Relaxed structures: InAl3SbAs3

In InAl3SbAs3, every Al atom was replaced by B or Ga. Each began in the structure of InAl3SbAs3, and the atoms and the lattice relaxed within its symmetry.

InAl3SbAs3 (P1), relaxed in r2SCAN:
16
Lattice="6.9244 -2.0901 0.0079 -1.2519 4.1767 7.1177 -1.2498 -4.1767 7.1181" pbc="T T T"
Sb 3.833 0.018 3.032
Al 6.238 -4.188 3.622
As -0.143 -0.015 4.891
In 2.481 -4.164 5.343
In 2.463 -0.013 5.425
As 3.187 -2.106 6.792
As 3.242 2.105 6.762
Al -1.236 -4.092 7.095
Al 5.624 -2.167 7.102
As -0.591 -2.065 8.436
Sb -0.588 2.075 8.447
Al 1.867 -1.997 8.839
Al 2.021 1.984 8.869
As 2.572 -0.029 10.17
Al -1.773 -2.08 10.679
As -1.364 0.014 11.997

InAl3SbAs3 (P1), relaxed in LC-ωPBE:
16
Lattice="6.8287 -2.0596 0.0076 -1.2344 4.1172 7.0165 -1.2335 -4.1181 7.0171" pbc="T T T"
Sb 3.777 0.018 3.005
Al 6.155 -4.127 3.571
As -0.124 -0.014 4.825
In 2.428 -0.011 5.353
As 3.134 -2.078 6.681
As 3.187 2.078 6.652
Al -1.223 -4.037 6.991
Al 5.543 -2.135 6.998
As -0.587 -2.038 8.316
Sb -0.584 2.045 8.325
Al 1.841 -1.973 8.716
Al 1.99 1.962 8.743
As 2.532 -0.026 10.034
Al -1.748 -2.053 10.528
As -1.33 0.012 11.828
In 1.214 0.012 12.279

InB3SbAs3 (P1), relaxed in PBEsol:
16
Lattice="6.1239 -1.8189 0.045 -1.0696 3.6293 6.3812 -1.0694 -3.6455 6.3904" pbc="T T T"
Sb 3.445 0.014 2.621
As -0.362 -0.023 4.346
In 2.122 -0.043 4.894
As 2.987 -1.863 6.344
As 3.048 1.805 6.307
B -1.012 -3.564 6.424
B 5.046 -1.894 6.471
As -0.388 -1.792 7.569
Sb -0.385 1.798 7.581
B 1.743 -1.742 7.949
B 1.879 1.723 7.961
As 2.382 -0.019 8.974
B -1.58 -1.801 9.519
B 4.389 -0.022 9.589
As -1.369 0.024 10.73
In 1.133 -0.027 11.166

InB3SbAs3 (P1), relaxed in LC-ωPBE:
16
Lattice="6.0628 -1.8066 0.0384 -1.0634 3.6111 6.2977 -1.0607 -3.6066 6.2954" pbc="T T T"
Sb 3.412 0.01 2.578
As -0.327 -0.028 4.291
In 2.12 0.001 4.821
As 2.946 -1.815 6.224
As 2.995 1.822 6.216
B -1.011 -3.536 6.331
B 4.992 -1.874 6.371
As -0.394 -1.781 7.463
Sb -0.397 1.788 7.475
B 1.727 -1.725 7.833
B 1.841 1.722 7.86
As 2.344 -0.012 8.857
B -1.569 -1.788 9.385
B 4.343 -0.015 9.452
As -1.348 0.029 10.584
In 1.115 0.011 11.016

InGa3SbAs3 (P1), relaxed in PBEsol:
16
Lattice="6.8971 -2.0809 0.007 -1.2488 4.1552 7.0993 -1.2452 -4.1563 7.1006" pbc="T T T"
Sb 3.808 0.015 3.033
As -0.143 -0.017 4.881
In 2.442 -0.012 5.419
As 3.225 2.094 6.741
As 3.173 -2.097 6.768
Ga -1.228 -4.08 7.084
Ga 5.603 -2.151 7.09
As -0.587 -2.056 8.415
Sb -0.576 2.064 8.426
Ga 1.863 -1.999 8.816
Ga 2.013 1.982 8.846
As 2.556 -0.028 10.141
Ga -1.779 -2.07 10.645
Ga 4.968 -0.014 10.697
As -1.356 0.016 11.969
In 1.225 0.01 12.422

InGa3SbAs3 (P1), relaxed in LC-ωPBE:
16
Lattice="6.7883 -2.0441 0.0092 -1.2253 4.0865 6.9793 -1.2246 -4.0879 6.9802" pbc="T T T"
Sb 3.754 0.015 2.987
As -0.134 -0.016 4.799
In 2.408 -0.009 5.328
As 3.175 2.06 6.628
As 3.122 -2.062 6.65
Ga -1.21 -4.014 6.964
Ga 5.514 -2.113 6.972
As -0.574 -2.023 8.273
Sb -0.569 2.029 8.283
Ga 1.839 -1.968 8.672
Ga 1.978 1.956 8.699
As 2.518 -0.023 9.97
Ga -1.748 -2.035 10.465
Ga 4.892 -0.011 10.518
As -1.324 0.016 11.767
In 1.215 0.008 12.212

InGa3SbAs3 (P1), held on the lattice of InAl3SbAs3, relaxed in r2SCAN:
16
Lattice="6.9244 -2.0901 0.0079 -1.2519 4.1767 7.1179 -1.2498 -4.1767 7.1182" pbc="T T T"
Sb 3.824 0.014 3.04
As -0.143 -0.018 4.894
In 2.455 -0.011 5.436
As 3.188 -2.106 6.785
As 3.24 2.104 6.761
Ga -1.234 -4.101 7.102
Ga 5.625 -2.159 7.111
As -0.586 -2.065 8.435
Sb -0.578 2.074 8.447
Ga 1.877 -2.009 8.84
Ga 2.023 1.995 8.869
As 2.567 -0.025 10.163
Ga -1.79 -2.078 10.672
Ga 4.986 -0.012 10.725
As -1.359 0.018 12
In 1.234 0.011 12.458

InGa3SbAs3 (P1), held on the lattice of InAl3SbAs3, relaxed in PBEsol:
16
Lattice="6.9082 -2.0862 0.0067 -1.2502 4.169 7.1014 -1.2482 -4.169 7.1017" pbc="T T T"
Sb 3.815 0.015 3.032
As -0.143 -0.016 4.882
In 2.447 -0.011 5.421
As 3.23 2.101 6.743
As 3.179 -2.101 6.768
Ga -1.231 -4.092 7.086
Ga 5.612 -2.156 7.092
As -0.588 -2.061 8.416
Sb -0.577 2.071 8.428
Ga 1.866 -2.004 8.819
Ga 2.016 1.989 8.849
As 2.56 -0.026 10.143
Ga -1.784 -2.075 10.648
Ga 4.976 -0.012 10.7
As -1.358 0.017 11.971
In 1.227 0.012 12.428

InGa3SbAs3 (P1), held on the lattice of InAl3SbAs3, relaxed in LC-ωPBE:
16
Lattice="6.8351 -2.0575 0.0103 -1.2325 4.1139 7.0141 -1.2329 -4.1172 7.016" pbc="T T T"
Sb 3.78 0.015 3.001
As -0.131 -0.017 4.824
In 2.426 -0.01 5.355
As 3.145 -2.075 6.683
As 3.197 2.073 6.661
Ga -1.22 -4.044 6.999
Ga 5.553 -2.126 7.009
As -0.578 -2.038 8.314
Sb -0.571 2.042 8.325
Ga 1.854 -1.983 8.716
Ga 1.993 1.969 8.744
As 2.536 -0.024 10.021
Ga -1.763 -2.051 10.518
Ga 4.926 -0.012 10.572
As -1.329 0.015 11.827
In 1.225 0.007 12.278
